Relaxed structures: AuSn

In AuSn, one Sn atom in 16 was replaced by Mg, Ti or Mo. All runs used one cell of 32 atoms, in which the atoms and the lattice relaxed.

Mg substituting for Sn in AuSn (P63/mmc), 1 in 16, relaxed in r2SCAN (VASP):
{"group": "P-6m2", "cell": {"a": 8.679, "c": 11.181}, "sites": [["Au", "2h", "1/3", "2/3", 0.1254], ["Au", "2h", "1/3", "2/3", 0.3739], ["Au", "6n", 0.3302, 0.1651, 0.1234], ["Au", "6n", 0.3332, 0.1666, 0.3746], ["Mg", "1a", 0, 0, 0], ["Sn", "1b", 0, 0, 0.5], ["Sn", "2i", "2/3", "1/3", 0.254], ["Sn", "3j", 0.0006, 0.5003, 0], ["Sn", "3k", 0.0008, 0.5004, 0.5], ["Sn", "6n", 0.1652, 0.3303, 0.247]]}

Mg substituting for Sn in AuSn (P63/mmc), 1 in 16, relaxed in PBEsol (VASP):
{"group": "P-6m2", "cell": {"a": 8.633, "c": 11.076}, "sites": [["Au", "2h", "1/3", "2/3", 0.1252], ["Au", "2h", "1/3", "2/3", 0.374], ["Au", "6n", 0.3312, 0.1656, 0.1237], ["Au", "6n", 0.3332, 0.1666, 0.3747], ["Mg", "1a", 0, 0, 0], ["Sn", "1b", 0, 0, 0.5], ["Sn", "2i", "2/3", "1/3", 0.2529], ["Sn", "3j", 0.0004, 0.5002, 0], ["Sn", "3k", 0.0009, 0.5005, 0.5], ["Sn", "6n", 0.1653, 0.3307, 0.2474]]}

Ti substituting for Sn in AuSn (P63/mmc), 1 in 16, spin-polarized, relaxed in r2SCAN (VASP):
{"group": "P-6m2", "cell": {"a": 8.671, "c": 11.206}, "sites": [["Au", "2h", "1/3", "2/3", 0.1262], ["Au", "2h", "1/3", "2/3", 0.3748], ["Au", "6n", 0.3244, 0.1622, 0.123], ["Au", "6n", 0.3369, 0.1685, 0.3743], ["Sn", "1b", 0, 0, 0.5], ["Sn", "2i", "2/3", "1/3", 0.2469], ["Sn", "3j", 0.001, 0.5005, 0], ["Sn", "3k", 0.5005, 0.0009, 0.5], ["Sn", "6n", 0.1648, 0.3297, 0.247], ["Ti", "1a", 0, 0, 0]]}

Ti substituting for Sn in AuSn (P63/mmc), 1 in 16, spin-polarized, relaxed in PBEsol (VASP):
{"group": "P-6m2", "cell": {"a": 8.624, "c": 11.079}, "sites": [["Au", "2h", "1/3", "2/3", 0.1263], ["Au", "2h", "1/3", "2/3", 0.3752], ["Au", "6n", 0.3202, 0.1601, 0.1227], ["Au", "6n", 0.3385, 0.1692, 0.3739], ["Sn", "1b", 0, 0, 0.5], ["Sn", "2i", "2/3", "1/3", 0.2429], ["Sn", "3j", 0.0003, 0.5002, 0], ["Sn", "3k", 0.5009, 0.0018, 0.5], ["Sn", "6n", 0.1651, 0.3301, 0.2478], ["Ti", "1a", 0, 0, 0]]}

Mo substituting for Sn in AuSn (P63/mmc), 1 in 16, spin-polarized, relaxed in r2SCAN (VASP) (doubtful: two programs disagree under PBEsol):
{"group": "P-6m2", "cell": {"a": 8.676, "c": 11.221}, "sites": [["Au", "2h", "1/3", "2/3", 0.1258], ["Au", "2h", "1/3", "2/3", 0.374], ["Au", "6n", 0.3323, 0.1661, 0.124], ["Au", "6n", 0.3342, 0.1671, 0.3749], ["Mo", "1a", 0, 0, 0], ["Sn", "1b", 0, 0, 0.5], ["Sn", "2i", "2/3", "1/3", 0.251], ["Sn", "3j", 0.0011, 0.5006, 0], ["Sn", "3k", 0.0005, 0.5002, 0.5], ["Sn", "6n", 0.1645, 0.3289, 0.2453]]}

Mo substituting for Sn in AuSn (P63/mmc), 1 in 16, spin-polarized, relaxed in PBEsol (VASP) (doubtful: two programs disagree under PBEsol):
{"group": "P-6m2", "cell": {"a": 8.619, "c": 11.107}, "sites": [["Au", "2h", "1/3", "2/3", 0.1262], ["Au", "2h", "1/3", "2/3", 0.3748], ["Au", "6n", 0.3249, 0.1625, 0.1233], ["Au", "6n", 0.3376, 0.1688, 0.3743], ["Mo", "1a", 0, 0, 0], ["Sn", "1b", 0, 0, 0.5], ["Sn", "2i", "2/3", "1/3", 0.2435], ["Sn", "3j", 0.0008, 0.5004, 0], ["Sn", "3k", 0.5004, 0.0008, 0.5], ["Sn", "6n", 0.1646, 0.3293, 0.2468]]}
